Relaxed structures: TiTe

One point defect at a time was put into TiTe: Ti vacancy; Ti interstitial; N interstitial. The perfect cell has 32 atoms. Its lattice was held, and the atoms relaxed.

TiTe (P4/nmm), relaxed in r2SCAN+D3(BJ)-ATM:
{"group": "P4/nmm", "origin": 2, "cell": {"a": 3.564, "c": 7.084}, "sites": [["Te", "2c", 0.25, 0.25, 0.287], ["Ti", "2c", 0.25, 0.25, 0.8871]]}

A neutral Ti vacancy in TiTe (P4/nmm), 32-atom cell, relaxed in r2SCAN+D3(BJ):
{"group": "I4mm", "cell": {"a": 10.066, "c": 14.04}, "sites": [["Te", "2a", 0, 0, 0.2295], ["Te", "2a", 0, 0, 0.7442], ["Te", "4b", 0, 0.5, 0.2293], ["Te", "8c", 0.2491, 0.2491, 0.2319], ["Te", "8d", 0, 0.249, 0.521], ["Te", "8d", 0, 0.2499, 0.0124], ["Ti", "2a", 0, 0, 0.4326], ["Ti", "4b", 0, 0.5, 0.4338], ["Ti", "8c", 0.2493, 0.2493, 0.4331], ["Ti", "8d", 0, 0.2495, 0.3187], ["Ti", "8d", 0, 0.2542, 0.8175]]}

A neutral Ti vacancy in TiTe (P4/nmm), 32-atom cell, relaxed in rVV10:
{"group": "I4mm", "cell": {"a": 10.167, "c": 14.546}, "sites": [["Te", "2a", 0, 0, 0.0033], ["Te", "2a", 0, 0, 0.5192], ["Te", "4b", 0, 0.5, 0.0193], ["Te", "8c", 0.2491, 0.2491, 0.5172], ["Te", "8d", 0, 0.2491, 0.2303], ["Te", "8d", 0, 0.2501, 0.739], ["Ti", "2a", 0, 0, 0.3203], ["Ti", "4b", 0, 0.5, 0.3191], ["Ti", "8c", 0.2487, 0.2487, 0.32], ["Ti", "8d", 0, 0.2494, 0.4285], ["Ti", "8d", 0, 0.2547, 0.93]]}

A neutral Ti vacancy in TiTe (P4/nmm), 32-atom cell, relaxed in r2SCAN+D3(BJ)-ATM:
{"group": "I4mm", "cell": {"a": 10.08, "c": 14.168}, "sites": [["Te", "2a", 0, 0, 0.2307], ["Te", "2a", 0, 0, 0.7446], ["Te", "4b", 0, 0.5, 0.2302], ["Te", "8c", 0.2491, 0.2491, 0.2329], ["Te", "8d", 0, 0.249, 0.52], ["Te", "8d", 0, 0.2503, 0.0114], ["Ti", "2a", 0, 0, 0.4321], ["Ti", "4b", 0, 0.5, 0.433], ["Ti", "8c", 0.2493, 0.2493, 0.4325], ["Ti", "8d", 0, 0.2496, 0.3194], ["Ti", "8d", 0, 0.2542, 0.8181]]}

A neutral Ti interstitial in TiTe (P4/nmm), 32-atom cell, relaxed in r2SCAN+D3(BJ):
{"group": "I-42m", "cell": {"a": 10.066, "c": 14.04}, "sites": [["Te", "8i", 0.1243, 0.1243, 0.6049], ["Te", "8i", 0.1363, 0.1363, 0.1179], ["Te", "16j", 0.1214, 0.3707, 0.897], ["Ti", "2a", 0, 0, 0], ["Ti", "8i", 0.1216, 0.1216, 0.8066], ["Ti", "8i", 0.127, 0.127, 0.3132], ["Ti", "16j", 0.1148, 0.3756, 0.6951]]}

A neutral Ti interstitial in TiTe (P4/nmm), 32-atom cell, relaxed in rVV10:
{"group": "I-42m", "cell": {"a": 10.167, "c": 14.546}, "sites": [["Te", "8i", 0.1235, 0.1235, 0.107], ["Te", "8i", 0.1367, 0.1367, 0.6164], ["Te", "16j", 0.1216, 0.3712, 0.3955], ["Ti", "2b", 0, 0, 0.5], ["Ti", "8i", 0.1209, 0.1209, 0.3047], ["Ti", "8i", 0.1272, 0.1272, 0.8087], ["Ti", "16j", 0.1153, 0.3755, 0.1978]]}

A neutral Ti interstitial in TiTe (P4/nmm), 32-atom cell, relaxed in r2SCAN+D3(BJ)-ATM:
{"group": "I-42m", "cell": {"a": 10.08, "c": 14.168}, "sites": [["Te", "8i", 0.1241, 0.1241, 0.6064], ["Te", "8i", 0.1359, 0.1359, 0.1179], ["Te", "16j", 0.1215, 0.3711, 0.8961], ["Ti", "2a", 0, 0, 0], ["Ti", "8i", 0.1218, 0.1218, 0.8066], ["Ti", "8i", 0.1273, 0.1273, 0.312], ["Ti", "16j", 0.1153, 0.3758, 0.6957]]}

A neutral N interstitial in TiTe (P4/nmm), 32-atom cell, relaxed in r2SCAN+D3(BJ):
{"group": "I-42m", "cell": {"a": 10.066, "c": 14.04}, "sites": [["N", "2b", 0, 0, 0.5], ["Te", "8i", 0.1237, 0.1237, 0.8566], ["Te", "8i", 0.1337, 0.1337, 0.3433], ["Te", "16j", 0.1232, 0.3761, 0.1432], ["Ti", "8i", 0.1232, 0.1232, 0.5596], ["Ti", "8i", 0.1262, 0.1262, 0.0571], ["Ti", "16j", 0.125, 0.3733, 0.4422]]}

A neutral N interstitial in TiTe (P4/nmm), 32-atom cell, relaxed in rVV10:
{"group": "I-42m", "cell": {"a": 10.167, "c": 14.546}, "sites": [["N", "2b", 0, 0, 0.5], ["Te", "8i", 0.1233, 0.1233, 0.8578], ["Te", "8i", 0.1342, 0.1342, 0.3449], ["Te", "16j", 0.1231, 0.3757, 0.1421], ["Ti", "8i", 0.1242, 0.1242, 0.5567], ["Ti", "8i", 0.1262, 0.1262, 0.0539], ["Ti", "16j", 0.1248, 0.3734, 0.4449]]}

A neutral N interstitial in TiTe (P4/nmm), 32-atom cell, relaxed in r2SCAN+D3(BJ)-ATM:
{"group": "I-42m", "cell": {"a": 10.08, "c": 14.168}, "sites": [["N", "2b", 0, 0, 0.5], ["Te", "8i", 0.1236, 0.1236, 0.8576], ["Te", "8i", 0.134, 0.134, 0.3444], ["Te", "16j", 0.1232, 0.376, 0.1423], ["Ti", "8i", 0.1232, 0.1232, 0.559], ["Ti", "8i", 0.1262, 0.1262, 0.0564], ["Ti", "16j", 0.1249, 0.3735, 0.4427]]}
